Relaxed structures: ZrCl4

In ZrCl4, a fraction x of the Zr atoms was replaced by Hf. Every composition used one cell of 10 atoms with 2 of these sites, and the atoms and the lattice relaxed.

HfZrCl8 (P2), relaxed in rev-vdW-DF2 (VASP):
{"group": "P2", "cell": {"a": 6.178, "b": 7.334, "c": 6.276, "beta": 108.82}, "sites": [["Cl", "2e", 0.235, 0.6319, 0.2599], ["Cl", "2e", 0.2479, 0.1107, 0.2305], ["Cl", "2e", 0.256, 0.8918, 0.7687], ["Cl", "2e", 0.2657, 0.3666, 0.7453], ["Hf", "1c", 0.5, 0.1649, 0], ["Zr", "1a", 0, 0.8329, 0]]}

HfCl4 (P2/c), relaxed in rev-vdW-DF2 (VASP):
{"group": "P2/c", "cell": {"a": 6.26, "b": 7.319, "c": 6.155, "beta": 108.71}, "sites": [["Cl", "4g", 0.2302, 0.1095, 0.9955], ["Cl", "4g", 0.2565, 0.3662, 0.4833], ["Hf", "2e", 0, 0.1647, 0.25]]}
